Ge2Ta2O7 (Fd-3m)

Ge2Ta2O7 was derived from Sn2Ta2O7 (Fd-3m) by replacing Sn by Ge.

The geometry is from PBE (VASP, 520 eV cutoff) under symmetry constraints. Single-point runs followed with the hybrid PBE0@PBE (GPAW). Values from the machine-learned potential MACE-MPA-0 follow a separate relaxation.

Computing times, on virtual CPUs of a shared server
Method | k-points | One run
PBE (VASP) | 4×4×4 | not given
PBE0@PBE (GPAW) | 2×2×2 | 3.9 min on 6 CPUs
MACE-MPA-0 | n/a | under 1 s on 1 CPU
One run is the wall time to compute the 22-atom cell from scratch, at fixed geometry with those k-points, plus any analysis of its bands, orbitals and charges, which differs between methods.

A machine-learned potential finds that this structure, once disturbed, distorts and gains at least 103 meV per atom.

The crystal is cubic (Fd-3m). Its primitive cell in extended XYZ format, in Å:
22
Lattice="0 5.2557 5.2557 5.2557 0 5.2557 5.2557 5.2557 0" pbc="T T T"
O 2.628 2.628 2.628
O 0 0 0
O 7.884 5.865 7.884
O 5.256 3.237 5.256
O 7.884 7.884 5.865
O 5.865 7.884 7.884
O 9.902 7.884 7.884
O 7.884 7.884 9.902
O 7.884 9.902 7.884
O 3.237 5.256 5.256
O 7.274 5.256 5.256
O 5.256 7.274 5.256
O 5.256 5.256 3.237
O 5.256 5.256 7.274
Ge 1.314 1.314 1.314
Ge 1.314 3.942 3.942
Ge 3.942 1.314 3.942
Ge 3.942 3.942 1.314
Ta 6.57 6.57 6.57
Ta 6.57 3.942 3.942
Ta 3.942 6.57 3.942
Ta 3.942 3.942 6.57

Band gap (eV): PBE gives 2.34, PBE0@PBE gives 4.35
Formation energy (eV/atom): PBE gives −2.117, MACE-MPA-0 gives −2.279
Volume per atom (Å³): PBE gives 13.20, MACE-MPA-0 gives 13.21
Bulk modulus (GPa): MACE-MPA-0 gives 147

In PBE the gap is nearly direct; the valence edge is mainly O p and Ge s; the conduction edge is mainly Ta d.

At 0 K, MACE-MPA-0 finds it unstable, with imaginary vibration at the zone centre (down to 310i cm⁻¹).